Relaxed structures: InCl

In InCl, every In atom was replaced by Ag or Tl. Each began in the structure of InCl, and the atoms and the lattice relaxed within its symmetry.

InCl (Cmcm), relaxed in rev-vdW-DF2 (Quantum ESPRESSO):
{"group": "Cmcm", "cell": {"a": 4.298, "b": 12.231, "c": 4.49}, "sites": [["Cl", "4c", 0, 0.1537, 0.25], ["In", "4c", 0, 0.3889, 0.25]]}

InCl (Cmcm), relaxed in LDA+SOC (VASP):
{"group": "Cmcm", "cell": {"a": 4.13, "b": 11.654, "c": 4.305}, "sites": [["Cl", "4c", 0, 0.1553, 0.25], ["In", "4c", 0, 0.3951, 0.25]]}

AgCl (Cmcm), unstable to distortion according to a learned potential, relaxed in rev-vdW-DF2 (Quantum ESPRESSO):
{"group": "Cmcm", "cell": {"a": 3.737, "b": 10.98, "c": 3.919}, "sites": [["Ag", "4c", 0, 0.3975, 0.25], ["Cl", "4c", 0, 0.1354, 0.25]]}

AgCl (Cmcm), unstable to distortion according to a learned potential, relaxed in LDA (CP2K):
{"group": "Cmcm", "cell": {"a": 3.668, "b": 10.6, "c": 3.82}, "sites": [["Ag", "4c", 0, 0.3995, 0.25], ["Cl", "4c", 0, 0.137, 0.25]]}

TlCl (Cmcm), relaxed in rev-vdW-DF2 (Quantum ESPRESSO):
{"group": "Cmcm", "cell": {"a": 4.206, "b": 12.058, "c": 4.816}, "sites": [["Cl", "4c", 0, 0.1358, 0.25], ["Tl", "4c", 0, 0.3853, 0.25]]}

TlCl (Cmcm), relaxed in LDA+SOC (VASP):
{"group": "Cmcm", "cell": {"a": 4.109, "b": 11.596, "c": 4.529}, "sites": [["Cl", "4c", 0, 0.1429, 0.25], ["Tl", "4c", 0, 0.3918, 0.25]]}

AgCl (Cmcm), held on the lattice of InCl, relaxed in rev-vdW-DF2 (Quantum ESPRESSO):
{"group": "Cmcm", "cell": {"a": 4.299, "b": 12.232, "c": 4.489}, "sites": [["Ag", "4c", 0, 0.3452, 0.25], ["Cl", "4c", 0, 0.1366, 0.25]]}

AgCl (Cmcm), held on the lattice of InCl, relaxed in LDA (CP2K):
{"group": "Cmcm", "cell": {"a": 4.147, "b": 11.689, "c": 4.317}, "sites": [["Ag", "4c", 0, 0.3527, 0.25], ["Cl", "4c", 0, 0.1359, 0.25]]}
